Orthorhombic Ba4SrZr5O15 from first principles

Ba4SrZr5O15 was derived from Ba4CaZr5O15 (Cmmm) by replacing Ca by Sr.

How was it computed?
The geometry is from PBE (420 eV cutoff) under symmetry constraints. Single-point runs followed with the hybrid r2SCAN0. Values from the machine-learned potential MACE-MPA-0 follow a separate relaxation.

Computing times, on virtual CPUs of a shared Intel Xeon (Granite Rapids) server
Method | k-points | One run
PBE | 6×4×4 | 74 s on 1 CPU
r2SCAN | 6×4×4 | 96 s on 2 CPUs
r2SCAN0 | 3×2×2 | 9.2 min on 6 CPUs
MACE-MPA-0 | n/a | under 1 s on 1 CPU
One run is the wall time to compute the 25-atom cell from scratch, at fixed geometry with those k-points, plus any analysis of its bands, orbitals and charges, which differs between methods.

Where are the atoms?
data_Ba4SrZr5O15
_symmetry_space_group_name_H-M 'Cmmm'
_symmetry_Int_Tables_number 65
_cell_length_a 5.965
_cell_length_b 29.803
_cell_length_c 4.216
_cell_angle_alpha 90
_cell_angle_beta 90
_cell_angle_gamma 90
loop_
_atom_site_label
_atom_site_fract_x
_atom_site_fract_y
_atom_site_fract_z
O1 0.2502 0.1496 0
O2 0.2523 0.0492 0
O3 0.25 0.25 0
O4 0 0.1999 0.5
O5 0 0.4022 0.5
O6 0 0 0.5
Sr1 0 0.5 0.5
Zr1 0 0.1997 0
Zr2 0 0.401 0
Zr3 0 0 0
Ba1 0 0.0994 0.5
Ba2 0 0.3001 0.5

Zr has 6 O at 2.10 to 2.12 Å.

What does the calculation predict?
Property | Method and value
Band gap (eV) | PBE gives 3.20, r2SCAN0 gives 5.81
Formation energy (eV/atom) | PBE gives −3.275, MACE-MPA-0 gives −3.374
Volume per atom (Å³) | PBE gives 14.99, MACE-MPA-0 gives 15.29
Harmonic-mean electron mass (m_e) | PBE gives 0.514
Highest TO phonon at Γ (cm⁻¹) | PBE gives 755, MACE-MPA-0 gives 753

In PBE the gap is indirect.

What is known of its stability?
At 0 K, PBE finds it unstable, with imaginary vibration at the zone centre (down to 66i cm⁻¹).